Relaxed structures: InGa2AlO6

One point defect at a time was put into InGa2AlO6: O vacancy (site 1 of 2); Al-on-Ga antisite (site 2 of 2); In vacancy. The perfect cell has 40 atoms. Its lattice was held, and the atoms relaxed.

A neutral O vacancy (site 1 of 2) in InGa2AlO6 (R3), 40-atom cell, relaxed in PBEsol (VASP):
39
Lattice="0 -5.8756 -4.4925 -5.0884 -2.9378 4.4925 -5.0884 2.9378 -4.4925" pbc="T T T"
Al -5.094 -3.012 -6.99
O -6.55 -3.113 -5.674
O -4.256 -4.17 -5.639
O -4.546 -1.605 -5.647
Ga -7.613 -4.426 -4.773
Ga -2.558 -4.391 -4.765
Ga -5.103 0.003 -4.665
Ga -5.108 -2.939 -4.184
O -8.53 -5.764 -3.42
O -3.446 -5.77 -3.438
O -6.033 -4.487 -3.423
O -0.945 -4.502 -3.437
O -8.36 -2.938 -3.433
O -3.303 -2.919 -3.392
O -5.983 -1.36 -3.439
O -3.452 -0.109 -3.437
O -5.797 1.427 -3.438
Al -2.434 -1.444 -2.631
Al -5.11 -5.851 -2.495
Al -7.619 -1.44 -2.511
In -7.675 -4.389 -1.844
In -2.531 -4.401 -1.833
In -4.899 -0.342 -1.548
O -4.502 -4.5 -1.175
O -6.8 -2.642 -1.151
O -1.78 -2.583 -1.165
O -9.105 -1.629 -1.157
O -2.031 -0.164 -1.166
O -7.027 -0.14 -1.17
O -4.229 -7.027 -1.15
O -6.549 -6.005 -1.132
Ga -5.05 -2.836 -0.317
Ga -5.068 -5.872 0.324
Ga -7.652 -1.461 0.318
Ga -2.463 -1.446 0.398
O -5.906 -4.266 1.044
O -3.473 -2.963 1.048
O -5.866 -1.483 1.13
In -5.1 -2.923 2.678

A neutral Al-on-Ga antisite (site 2 of 2) in InGa2AlO6 (R3), 40-atom cell, relaxed in PBEsol (VASP):
{"group": "R3", "cell": {"a": 10.177, "c": 13.478}, "sites": [["Al", "3a", 0, 0, 0.3492], ["Al", "3a", 0, 0, 0.8529], ["Al", "9b", 0.0003, 0.5006, 0.8527], ["Ga", "3a", 0, 0, 0.6425], ["Ga", "9b", 0.0002, 0.5003, 0.3519], ["Ga", "9b", 0.1677, 0.8322, 0.9757], ["In", "3a", 0, 0, 0.1337], ["In", "9b", 0.0024, 0.5003, 0.1346], ["O", "9b", 0.0026, 0.8229, 0.5876], ["O", "9b", 0.0026, 0.3229, 0.5868], ["O", "9b", 0.0118, 0.8509, 0.2557], ["O", "9b", 0.0151, 0.7009, 0.0865], ["O", "9b", 0.0159, 0.202, 0.0855], ["O", "9b", 0.0178, 0.1513, 0.7522], ["O", "9b", 0.17, 0.1578, 0.9207], ["O", "9b", 0.176, 0.0337, 0.4174]]}

A neutral In vacancy in InGa2AlO6 (R3), 40-atom cell, spin-polarized, relaxed in PBEsol (VASP):
{"group": "R3", "cell": {"a": 10.177, "c": 13.478}, "sites": [["Al", "3a", 0, 0, 0.8532], ["Al", "9b", 0.0084, 0.508, 0.8535], ["Ga", "3a", 0, 0, 0.3277], ["Ga", "3a", 0, 0, 0.6416], ["Ga", "9b", 0.0043, 0.504, 0.6405], ["Ga", "9b", 0.1668, 0.833, 0.6872], ["In", "9b", 0.0034, 0.5005, 0.1359], ["O", "9b", 0.0006, 0.3228, 0.5863], ["O", "9b", 0.0031, 0.8231, 0.5876], ["O", "9b", 0.0073, 0.8382, 0.2576], ["O", "9b", 0.0118, 0.6988, 0.0882], ["O", "9b", 0.0171, 0.1506, 0.7529], ["O", "9b", 0.0217, 0.2168, 0.0842], ["O", "9b", 0.1705, 0.1541, 0.9214], ["O", "9b", 0.1805, 0.036, 0.4188]]}
